Relaxed structures: PdNiIn3

A uniaxial stress strained PdNiIn3 along [11-20]. Positive strain is tensile. The atoms and the rest of the lattice relaxed, so that the only stress is the imposed one.

PdNiIn3 (P3m1), relaxed in PBE (CP2K):
{"group": "P3m1", "cell": {"a": 4.538, "c": 5.524}, "sites": [["In", "1a", 0, 0, 0.3621], ["In", "1b", "1/3", "2/3", 0.9785], ["In", "1c", "2/3", "1/3", 0.6501], ["Ni", "1a", 0, 0, 0.8598], ["Pd", "1c", "2/3", "1/3", 0.1493]]}

PdNiIn3 (P3m1), -0.75% uniaxial strain along [11-20], relaxed in PBEsol (VASP):
{"group": "Cm", "cell": {"a": 7.716, "b": 4.406, "c": 5.433, "beta": 90.01}, "sites": [["In", "2a", 0.0013, 0, 0.3618], ["In", "2a", 0.1663, 0.5, 0.9785], ["In", "2a", 0.3327, 0, 0.6508], ["Ni", "2a", 0.4991, 0.5, 0.8588], ["Pd", "2a", 0.334, 0, 0.1501]]}

PdNiIn3 (P3m1), -0.75% uniaxial strain along [11-20], relaxed in PBE (CP2K):
{"group": "Cm", "cell": {"a": 7.887, "b": 4.504, "c": 5.532, "beta": 90.01}, "sites": [["In", "2a", 0.0012, 0, 0.3622], ["In", "2a", 0.1663, 0.5, 0.9783], ["In", "2a", 0.3328, 0, 0.6503], ["Ni", "2a", 0.4992, 0.5, 0.8596], ["Pd", "2a", 0.3339, 0, 0.1496]]}

PdNiIn3 (P3m1), +0.75% uniaxial strain along [11-20], relaxed in PBEsol (VASP):
{"group": "Cm", "cell": {"a": 7.662, "b": 4.472, "c": 5.419, "beta": 90.01}, "sites": [["In", "2a", 0.0013, 0, 0.3617], ["In", "2a", 0.1661, 0.5, 0.6505], ["In", "2a", 0.3329, 0, 0.9789], ["Ni", "2a", 0.4991, 0.5, 0.8593], ["Pd", "2a", 0.1673, 0.5, 0.1496]]}

PdNiIn3 (P3m1), +0.75% uniaxial strain along [11-20], relaxed in PBE (CP2K):
{"group": "Cm", "cell": {"a": 7.836, "b": 4.572, "c": 5.517, "beta": 90.01}, "sites": [["In", "2a", 0.0012, 0, 0.3621], ["In", "2a", 0.1661, 0.5, 0.65], ["In", "2a", 0.3329, 0, 0.9788], ["Ni", "2a", 0.4992, 0.5, 0.8601], ["Pd", "2a", 0.1672, 0.5, 0.1491]]}

PdNiIn3 (P3m1), +1.5% uniaxial strain along [11-20], relaxed in PBEsol (VASP):
{"group": "Cm", "cell": {"a": 7.638, "b": 4.506, "c": 5.411, "beta": 90.03}, "sites": [["In", "2a", 0.0025, 0, 0.3617], ["In", "2a", 0.1655, 0.5, 0.6504], ["In", "2a", 0.3326, 0, 0.9791], ["Ni", "2a", 0.4983, 0.5, 0.8596], ["Pd", "2a", 0.1678, 0.5, 0.1493]]}

PdNiIn3 (P3m1), +1.5% uniaxial strain along [11-20], relaxed in PBE (CP2K):
{"group": "Cm", "cell": {"a": 7.813, "b": 4.607, "c": 5.509, "beta": 90.04}, "sites": [["In", "2a", 0.0023, 0, 0.3621], ["In", "2a", 0.1656, 0.5, 0.6498], ["In", "2a", 0.3326, 0, 0.979], ["Ni", "2a", 0.4984, 0.5, 0.8603], ["Pd", "2a", 0.1677, 0.5, 0.1488]]}

PdNiIn3 (P3m1), +1.5% uniaxial strain along [11-20], other dimensions held, relaxed in PBEsol (VASP):
{"group": "Cm", "cell": {"a": 7.689, "b": 4.506, "c": 5.426, "beta": 90.0}, "sites": [["In", "2a", 0.0017, 0, 0.3614], ["In", "2a", 0.1659, 0.5, 0.6504], ["In", "2a", 0.3328, 0, 0.9794], ["Ni", "2a", 0.4988, 0.5, 0.8598], ["Pd", "2a", 0.1675, 0.5, 0.149]]}

PdNiIn3 (P3m1), +1.5% uniaxial strain along [11-20], other dimensions held, relaxed in PBE (CP2K):
{"group": "Cm", "cell": {"a": 7.861, "b": 4.607, "c": 5.524, "beta": 90.0}, "sites": [["In", "2a", 0.0015, 0, 0.3619], ["In", "2a", 0.166, 0.5, 0.6499], ["In", "2a", 0.3328, 0, 0.9793], ["Ni", "2a", 0.499, 0.5, 0.8604], ["Pd", "2a", 0.1674, 0.5, 0.1485]]}
